Cubic VTaNbIr from first principles

VTaNbIr was derived from TiTaNbIr (F-43m) by replacing Ti by V.

How was it computed?
r2SCAN: meta-GGA DFT (our DFT code), gave the structure
HSE06: hybrid DFT (our DFT code), relaxed for itself
PBEsol: plane-wave DFT (our DFT code), relaxed for itself
RPA@r2SCAN: random-phase approximation (VASP), at the r2SCAN geometry

Computing times, on virtual CPUs of a shared AMD EPYC server
Method | k-points | One run
r2SCAN (our DFT code) | 9×9×9 | 28 s on 1 CPU
r2SCAN (VASP) | 9×9×9 | not given
PBEsol (our DFT code) | 9×9×9 | 13 s on 1 CPU
mBEEF (VASP) | 9×9×9 | not given
r2SCAN+SOC (our DFT code) | 9×9×9 | 36 s on 1 CPU
HSE06 (our DFT code) | 7×7×7 | 46 s on 2 CPUs
RPA@r2SCAN (VASP) | n/a | not given
One run is the wall time to compute the 4-atom cell from scratch, at fixed geometry with those k-points, plus any analysis of its bands, orbitals and charges, which differs between methods. The RPA's time for a cell covers about twenty starts of its program, on the primitive cell and several k-meshes, which count as one run.

The RPA's numerical error is about 5 meV per atom in a crystal with a clear gap and 15 in one without, or at times three times that, so it doesn't resolve smaller differences. HSE06 tends to make a metal's bands too wide and its moments too large, so a GGA is often nearer to measurement. The density of states is a broadened average over interpolated bands, and can be 20% or more from the value at the Fermi level itself.

Where are the atoms?
The crystal is cubic (F-43m). Its primitive cell in extended XYZ format, in Å:
4
Lattice="-2.224 -2.224 3.1452 0 -4.4479 0 2.224 -2.224 3.1452" pbc="T T T"
V 0 0 0
Nb 0 -6.672 4.718
Ta 0 -4.448 3.145
Ir 0 -2.224 1.573

What does the calculation predict?
Property | Method and value
Formation energy (eV/atom) | r2SCAN gives −0.397, HSE06 gives −0.451, PBEsol gives −0.352, RPA@r2SCAN gives −0.387
Volume per atom (Å³) | r2SCAN gives 15.56, HSE06 gives 15.40, PBEsol gives 15.29
Bulk modulus (GPa) | HSE06 gives 252, PBEsol gives 248
Density of states at E_F (states/eV per atom) | r2SCAN gives 0.51, HSE06 gives 0.18, PBEsol gives 0.59
Shear modulus (GPa) | PBEsol gives 113
Debye temperature from elasticity (K) | PBEsol gives 380
Highest phonon at Γ (cm⁻¹) | r2SCAN gives 235, HSE06 gives 240, PBEsol gives 233

It has no band gap in r2SCAN. It has none in HSE06 either.

What is known of its stability?
At 0 K, r2SCAN finds no imaginary vibration at the zone centre.